Relaxed structures: Co2Pd2Ni

Films of Co2Pd2Ni with (110) faces were cut to different thicknesses. Each has the bulk's composition, and bare surfaces. The in-plane lattice was held at the bulk's, and all atoms relaxed.

Co2Pd2Ni (I4mm), spin-polarized, relaxed in r2SCAN:
{"group": "I4mm", "cell": {"a": 2.638, "c": 17.927}, "sites": [["Co", "2a", 0, 0, 0.5882], ["Co", "2a", 0, 0, 0.9994], ["Ni", "2a", 0, 0, 0.4121], ["Pd", "2a", 0, 0, 0.1911], ["Pd", "2a", 0, 0, 0.8093]]}

The (110) surface of Co2Pd2Ni (I4mm), 3.7 Å film, spin-polarized, relaxed in r2SCAN:
10
Lattice="9.1559 -0.0094 0 -0.7565 3.6537 0 0 0 14.8472" pbc="T T F"
Pd 5.412 1.121 6.407
Pd 3.015 2.529 6.426
Co 8.754 1.812 6.645
Co 6.731 3.299 6.639
Ni 1.665 0.345 6.666
Co 7.109 1.472 8.208
Ni 1.287 2.172 8.181
Co 8.375 3.639 8.202
Pd 3.393 0.703 8.421
Pd 5.034 2.947 8.441

The (110) surface of Co2Pd2Ni (I4mm), 3.7 Å film, spin-polarized, relaxed in PBEsol:
10
Lattice="9.11 -0.0001 0 -0.7491 3.6177 0 0 0 14.8472" pbc="T T F"
Pd 5.359 1.11 6.441
Pd 2.994 2.506 6.434
Ni 1.639 0.339 6.649
Co 8.733 1.808 6.648
Co 6.732 3.28 6.673
Co 7.106 1.471 8.174
Ni 1.264 2.148 8.198
Co 8.359 3.617 8.199
Pd 3.369 0.697 8.413
Pd 4.985 2.918 8.406

The (110) surface of Co2Pd2Ni (I4mm), 5.5 Å film, spin-polarized, relaxed in r2SCAN:
15
Lattice="9.1559 -0.0094 0 -0.7565 3.6537 0 0 0 16.6943" pbc="T T F"
Pd 5.466 1.132 6.346
Pd 2.913 2.508 6.346
Co 6.812 3.316 6.63
Ni 1.595 0.33 6.704
Co -0.364 1.83 6.681
Pd 3.463 0.717 8.347
Co 7.113 1.473 8.347
Ni 1.289 2.172 8.347
Pd 4.968 2.934 8.347
Co 8.361 3.636 8.347
Ni 1.595 0.33 9.99
Co -0.364 1.83 10.013
Co 6.812 3.316 10.065
Pd 5.466 1.132 10.348
Pd 2.913 2.508 10.348

The (110) surface of Co2Pd2Ni (I4mm), 5.5 Å film, spin-polarized, relaxed in PBEsol:
15
Lattice="9.11 -0.0001 0 -0.7491 3.6177 0 0 0 16.6943" pbc="T T F"
Pd 5.439 1.126 6.383
Pd 2.929 2.493 6.392
Ni 1.557 0.322 6.662
Co 8.704 1.802 6.693
Co 6.831 3.301 6.654
Pd 3.423 0.709 8.347
Co 7.092 1.469 8.347
Ni 1.255 2.146 8.347
Pd 4.961 2.914 8.347
Co 8.345 3.614 8.347
Ni 1.557 0.322 10.033
Co 8.704 1.802 10.002
Co 6.831 3.301 10.04
Pd 5.439 1.126 10.311
Pd 2.929 2.493 10.303

The (110) surface of Co2Pd2Ni (I4mm), 7.4 Å film, spin-polarized, relaxed in r2SCAN:
20
Lattice="9.1559 -0.0094 0 -0.7565 3.6537 0 0 0 18.5415" pbc="T T F"
Pd 5.502 1.139 6.309
Pd 2.874 2.5 6.321
Co 6.878 3.329 6.643
Ni 1.529 0.317 6.709
Co -0.346 1.833 6.726
Pd 3.433 0.711 8.262
Co 7.124 1.475 8.318
Pd 4.988 2.938 8.267
Ni 1.271 2.168 8.398
Co 8.366 3.637 8.44
Ni 1.649 0.341 10.143
Co 8.744 1.81 10.102
Co 6.746 3.302 10.223
Pd 5.367 1.111 10.274
Pd 3.055 2.538 10.279
Co 0.032 0.007 11.816
Ni 1.151 2.143 11.832
Co 7.256 1.502 11.898
Pd 3.252 0.673 12.22
Pd 5.124 2.966 12.232

The (110) surface of Co2Pd2Ni (I4mm), 7.4 Å film, spin-polarized, relaxed in PBEsol:
20
Lattice="9.11 -0.0001 0 -0.7491 3.6177 0 0 0 18.5415" pbc="T T F"
Pd 5.476 1.134 6.35
Pd 2.894 2.486 6.351
Ni 1.5 0.311 6.684
Co 6.872 3.309 6.705
Co 8.726 1.807 6.768
Pd 3.41 0.706 8.272
Pd 4.955 2.912 8.276
Co 7.089 1.468 8.351
Ni 1.269 2.149 8.383
Co 8.349 3.615 8.452
Co 8.724 1.806 10.089
Ni 1.644 0.34 10.158
Co 6.715 3.277 10.191
Pd 5.329 1.103 10.265
Pd 3.035 2.515 10.269
Co 7.246 1.5 11.837
Co 8.352 3.616 11.773
Ni 1.126 2.12 11.858
Pd 3.268 0.677 12.191
Pd 5.101 2.943 12.191
